Trigonal NiAgCu2 from first principles

The starting structure is that of Ni (Fm-3m), with 1/2 of the Ni replaced by Cu and 1/4 of the Ni replaced by Ag in one ordered arrangement.

VASP relaxed the cell in PBE, with PBE PAW potentials (Ni, Cu, Ag), a 500 eV cutoff, Gaussian smearing of 0.1 eV. A copy was also relaxed with the machine-learned potential MACE-MPA-0.

Computing times, on virtual CPUs of a shared server
Method | k-points | One run
PBE (VASP) | 16×16×16 | 4 min on 1 CPU
MACE-MPA-0 | n/a | under 1 s on 1 CPU
One run is the wall time to compute the 4-atom cell from scratch, at fixed geometry with those k-points, plus any analysis of its bands, orbitals and charges, which differs between methods.

The density of states is a broadened average over interpolated bands, and can be 20% or more from the value at the Fermi level itself. The properties listed below are for a state with no moment on Ni. The Fermi velocity is from interpolated bands, which at times puts it 10 to 20% too low. The k-mesh alone can make changes of about 3% in the density of states, so its trend here is hardly resolved.

data_NiAgCu2
_symmetry_space_group_name_H-M 'R3m'
_symmetry_Int_Tables_number 160
_cell_length_a 2.675
_cell_length_b 2.675
_cell_length_c 25.65
_cell_angle_alpha 90
_cell_angle_beta 90
_cell_angle_gamma 120
loop_
_atom_site_label
_atom_site_fract_x
_atom_site_fract_y
_atom_site_fract_z
Ni1 0 0 0.7446
Cu1 0 0 0.0011
Cu2 0 0 0.2554
Ag1 0 0 0.4989

Property | Method and value
Formation energy (eV/atom) | PBE gives 0.135, MACE-MPA-0 gives 0.148
Volume per atom (Å³) | PBE gives 13.25, MACE-MPA-0 gives 13.37
Bulk modulus (GPa) | MACE-MPA-0 gives 125
Density of states at E_F (states/eV per atom) | PBE gives 0.57
Mean Fermi velocity (10⁵ m/s) | PBE gives 5.2

It has no band gap in PBE, and the states at the Fermi level are mainly Ni d.

At 0 K, MACE-MPA-0 finds no imaginary vibration in a supercell of 64 atoms. In PBE it is unstable against its elements.